Magnetic moments of Dy7Co4InGe12 (P4/m)

The starting structure is Materials Project mp-641778.

Method
VASP relaxed the atoms and the lattice in PBE, with PBE PAW potentials (Co, Ge_d, In_d, Dy_3), a 520 eV cutoff, Gaussian smearing of 0.1 eV and 3×3×6 k-points along the computed cell's own vectors. The spins are collinear and spin–orbit coupling is left out, so no moment has an orbital part. An atom's moment is the part within a sphere round it, so the atoms' moments needn't add up to the cell's.

Computing times, on virtual CPUs of a shared Intel Xeon server
Method | k-points | Work | Runs | Total CPU time
PBE (VASP) | 3×3×6 | 1 cell of 24 atoms, relaxed | 4 | 4.4 h
A total includes any relaxation, mostly from another method's geometry, and further runs for band edges, spin states, other properties or references, whose cells and meshes can differ.

The 4f electrons of Dy are frozen in the core, as in Dy³⁺, so no computed moment includes theirs. By Hund's rules the free ion has 10 μB, from spin and orbit together, and a crystal's field can lower that. The PBE formation energy is against the pure elements, each relaxed by the same method, and has no fitted corrections. In a test on known compounds, such values lay typically 0.05 eV per atom from measured enthalpies, and over 0.18 in one case of ten. It doesn't show whether the crystal is stable against other compounds.

Structure
The crystal is tetragonal, P4/m (No. 83), with a = 10.375 Å, c = 4.207 Å. These and the sites are of the conventional cell, and the computed one has 24 atoms.

Element | Site | Position | Spin moment in PBE, without the 4f electrons of Dy (μB)
Co | 4j | 0.1172, 0.2773, 0 | 0.00
Ge | 4j | 0.2859, 0.1129, 0 | 0.00
Ge | 4j | 0.2129, 0.4852, 0 | 0.00
Ge | 4k | 0.0637, 0.1970, 1/2 | 0.00
In | 1c | 1/2, 1/2, 0 | 0.00
Dy | 4k | 0.3259, 0.3216, 1/2 | 0.00
Dy | 2f | 0, 1/2, 1/2 | 0.00
Dy | 1a | 0, 0, 0 | 0.00

Results
Property | Method and value
Net spin moment of the 24-atom cell, without the 4f electrons of Dy | PBE gives 0.00 μB
Formation energy | PBE gives −0.683 eV/atom
Volume | PBE gives 18.87 Å³ per atom

In PBE the state given has no atom with a moment of 0.1 μB or more, and no gap or one of under 0.1 eV. Its spins started with sizes of 2.5 μB on Co. The crystal was first relaxed from a start with parallel spins, and two other patterns of signs were then tried at that geometry. Both ended with much the same moments as the first. An order that wasn't tried may lie lower. The relaxation kept the symmetry of the atoms and their starting spins. Any distortions of under 0.02 Å were then averaged out.

Experiment
The measured lattice constant a is 10.3522 Å at 293 K (Chondroudi et al., 2007), while PBE gives 10.375 Å. The measured lattice constant c is 4.1784 Å at 293 K (Chondroudi et al., 2007), while PBE gives 4.207 Å.